Computed properties of Na2CdPbS2Se2 (Fmm2)

Na2CdPbS2Se2 was derived from Ag2CdSnS2Se2 (Fmm2) by replacing Sn by Pb, then replacing Ag by Na.

How was it computed?
Our DFT code relaxed the cell in r2SCAN, with our DFT code's soft PAW datasets, plane waves to 500 eV, Gaussian smearing of 0.1 eV. A copy was also relaxed with the hybrid HSE06 (our DFT code) and PBEsol (our DFT code).

Computing times, on virtual CPUs of a shared AMD EPYC server
Method | k-points | One run
r2SCAN (our DFT code) | 7×7×7 | 2.8 min on 1 CPU
PBEsol (our DFT code) | 7×7×7 | 2.2 min on 1 CPU
r2SCAN+D3(BJ) (VASP) | 7×7×7 | not given
HSE06 (our DFT code) | 7×7×7 | 78 s on 12 CPUs
One run is the wall time to compute the 8-atom cell from scratch, at fixed geometry with those k-points, plus any analysis of its bands, orbitals and charges, which differs between methods.

Spin-orbit coupling is left out of the properties listed below, though the crystal holds Pb. The formation energy's elemental references include the S8 molecule.

Where are the atoms?
data_Na2CdPbS2Se2
_symmetry_space_group_name_H-M 'Fmm2'
_symmetry_Int_Tables_number 42
_cell_length_a 8.259
_cell_length_b 8.475
_cell_length_c 13.504
_cell_angle_alpha 90
_cell_angle_beta 90
_cell_angle_gamma 90
loop_
_atom_site_label
_atom_site_fract_x
_atom_site_fract_y
_atom_site_fract_z
S1 0.2569 0 0.1253
Se1 0 0.2486 0.353
Na1 0.25 0.25 0.4983
Cd1 0 0 0.2319
Pb1 0 0 0.7394

What is known of its stability?
At 0 K, r2SCAN finds no imaginary vibration at the zone centre, though the machine-learned potential PET-OMAD-S finds it unstable against strain.

What does the calculation predict?
Band gap (eV): r2SCAN gives 0.60, HSE06 gives 1.24, PBEsol gives 0.22
Formation energy (eV/atom): r2SCAN gives −0.772, HSE06 gives −0.715, PBEsol gives −0.581
Volume per atom (Å³): r2SCAN gives 29.54, HSE06 gives 29.67, PBEsol gives 29.11
Bulk modulus (GPa): PBEsol gives 31
Harmonic-mean electron mass (m_e): r2SCAN gives 0.234, HSE06 gives 0.246
Shear modulus (GPa): PBEsol gives 6

In r2SCAN the gap is indirect; the valence edge is mainly Se p.